GdY2Ag3In3 (Amm2)

GdY2Ag3In3 was modelled from GdCuIn (P-62m) by replacing Cu by Ag, then replacing 66.7% of the Gd by Y in an ordered pattern.

How was it computed?
We optimised the atoms and lattice with plane-wave PBEsol in VASP, keeping the symmetry. We then ran MGGAC (VASP) on the result. For comparison we relaxed it with the machine-learned potential PET-OMat-S.

Computing times, on virtual CPUs of a shared Intel Xeon server
Method | k-points | One run
PBEsol (VASP) | 5×5×8 | 8.2 min on 16 CPUs
MGGAC (VASP) | 5×5×8 | 55 min on 8 CPUs
PET-OMat-S | n/a | under 1 s on 1 CPU
One run is the wall time to compute the 9-atom cell from scratch, at fixed geometry with those k-points, plus any analysis of its bands, orbitals and charges, which differs between methods.

PBEsol: Without U the 4f levels lie too near the Fermi level. MGGAC: Without U the 4f levels lie too near the Fermi level. MGGAC is a meta-GGA whose exchange comes from a model hole and depends on the kinetic energy density alone. The density of states is a broadened average over interpolated bands, and can be 20% or more from the value at the Fermi level itself. The spins were started parallel, and another order may lie lower.

Where are the atoms?
data_GdY2Ag3In3
_symmetry_space_group_name_H-M 'Amm2'
_symmetry_Int_Tables_number 38
_cell_length_a 4.008
_cell_length_b 13.263
_cell_length_c 7.653
_cell_angle_alpha 90
_cell_angle_beta 90
_cell_angle_gamma 90
loop_
_atom_site_label
_atom_site_fract_x
_atom_site_fract_y
_atom_site_fract_z
Ag1 0 0 0.001
Ag2 0.5 0.1675 0.4999
In1 0.5 0.3706 0.371
In2 0.5 0 0.2585
Y1 0 0.2037 0.2034
Gd1 0 0 0.5917

What is known of its stability?
At 0 K, PET-OMat-S finds no imaginary vibration in a supercell of 18 atoms.

What does the calculation predict?
Property | PBEsol | PET-OMat-S | MGGAC
Formation energy (eV/atom) | −0.491 | −0.441 | n/a
Spin moment per atom (μB) | 0.79 | n/a | 0.81
Volume per atom (Å³) | 22.60 | 23.82 | n/a
Bulk modulus (GPa) | n/a | 67 | n/a
Density of states within 0.4 eV of E_F (states/eV per atom) | 0.68 | n/a | 0.48

It has no band gap in PBEsol.